Relaxed structures: CdZn3O4

A uniaxial stress strained CdZn3O4 along [100]. Positive strain is tensile. Indices refer to the conventional cell of the ordered crystal (Cm). The atoms and the rest of the lattice relaxed, so that the only stress is the imposed one.

CdZn3O4 (Cm), -1% uniaxial strain along [100], relaxed in PBE (VASP):
{"group": "Cm", "cell": {"a": 12.255, "b": 3.374, "c": 5.858, "beta": 117.36}, "sites": [["Cd", "2a", 0.4976, 0, 0.17], ["O", "2a", 0.0591, 0.5, 0.8716], ["O", "2a", 0.0747, 0, 0.4298], ["O", "2a", 0.2954, 0, 0.9645], ["O", "2a", 0.312, 0.5, 0.4719], ["Zn", "2a", 0.0005, 0, 0.6657], ["Zn", "2a", 0.2435, 0.5, 0.0776], ["Zn", "2a", 0.2565, 0, 0.5883]]}

CdZn3O4 (Cm), +1% uniaxial strain along [100], relaxed in PBE (VASP):
{"group": "Cm", "cell": {"a": 12.434, "b": 3.353, "c": 5.862, "beta": 117.74}, "sites": [["Cd", "2a", 0.4968, 0, 0.829], ["O", "2a", 0.0606, 0.5, 0.2475], ["O", "2a", 0.0748, 0, 0.7184], ["O", "2a", 0.2964, 0, 0.6257], ["O", "2a", 0.3126, 0.5, 0.15], ["Zn", "2a", 0.2435, 0.5, 0.4091], ["Zn", "2a", 0.2549, 0, 0.9223], ["Zn", "2a", 0.4998, 0.5, 0.3373]]}

CdZn3O4 (Cm), +2% uniaxial strain along [100], relaxed in PBE (VASP):
{"group": "Cm", "cell": {"a": 12.414, "b": 3.344, "c": 5.862, "beta": 117.0}, "sites": [["Cd", "2a", 0.4963, 0, 0.8308], ["O", "2a", 0.0612, 0.5, 0.2478], ["O", "2a", 0.0749, 0, 0.7179], ["O", "2a", 0.2969, 0, 0.6253], ["O", "2a", 0.3129, 0.5, 0.1489], ["Zn", "2a", 0.2434, 0.5, 0.409], ["Zn", "2a", 0.2542, 0, 0.9213], ["Zn", "2a", 0.4995, 0.5, 0.3384]]}

CdZn3O4 (Cm), +2% uniaxial strain along [100], other dimensions held, relaxed in PBE (VASP):
{"group": "Cm", "cell": {"a": 12.53, "b": 3.364, "c": 5.886, "beta": 117.48}, "sites": [["Cd", "2a", 0.4963, 0, 0.829], ["O", "2a", 0.0612, 0.5, 0.2476], ["O", "2a", 0.0747, 0, 0.7184], ["O", "2a", 0.2969, 0, 0.6263], ["O", "2a", 0.313, 0.5, 0.1499], ["Zn", "2a", 0.2433, 0.5, 0.4092], ["Zn", "2a", 0.2541, 0, 0.9214], ["Zn", "2a", 0.4999, 0.5, 0.3376]]}
